Crystal record: Cu2AsBr (P3m1)

Cu2AsBr was modelled from Cd2AsBr (P3m1; itself made from CdSe by substitution) by replacing Cd by Cu.

Method
The geometry is from PBEsol (VASP, 500 eV cutoff) under symmetry constraints. Single-point runs followed with r2SCAN (GPAW). Values from the machine-learned potential PET-OMat-S and PBE (GPAW) follow a separate relaxation.

Computing times, on virtual CPUs of a shared server
Method | k-points | One run
PBEsol (VASP) | 10×10×6 | not given
PBE (GPAW) | 10×10×6 | 59 s on 2 CPUs
r2SCAN (GPAW) | 10×10×6 | 2 min on 2 CPUs
PET-OMat-S | n/a | under 1 s on 1 CPU
One run is the wall time to compute the 4-atom cell from scratch, at fixed geometry with those k-points, plus any analysis of its bands, orbitals and charges, which differs between methods.

The cell's proportions changed by 27% as it relaxed. The density of states is a broadened average over interpolated bands, and can be 20% or more from the value at the Fermi level itself. The formation energy's elemental references include the Br2 molecule. The Fermi velocity is from interpolated bands, which at times puts it 10 to 20% too low.

Structure
The crystal is trigonal (P3m1). Its primitive cell in POSCAR format:
Cu2AsBr
1.0
3.5437 0 0
-1.7718 3.0689 0
0 0 7.2327
As Br Cu
1 1 2
Direct
0.6667 0.3333 0.3489
0 0 0.8499
0 0 0.5143
0.6667 0.3333 0.0385

Stability
At 0 K, PBEsol finds no imaginary vibration at the zone centre.

Properties
Formation energy (eV/atom): PBEsol gives −0.011, PET-OMat-S gives −0.022, PBE gives −0.018
Volume per atom (Å³): PBEsol gives 19.66, PET-OMat-S gives 21.03, PBE gives 21.31
Bulk modulus (GPa): PET-OMat-S gives 51
Density of states at E_F (states/eV per atom): PBEsol gives 0.32, r2SCAN gives 0.29, PBE gives 0.38
Highest phonon at Γ (cm⁻¹): PBEsol gives 287, PET-OMat-S gives 263
Mean Fermi velocity (10⁵ m/s): PBEsol gives 5.4, r2SCAN gives 5.9, PBE gives 4.8

It has no band gap in PBEsol, and the states at the Fermi level are mainly Cu d and As p. Local-orbital optB88-vdW in the program CP2K has no result, as it failed a test of convergence.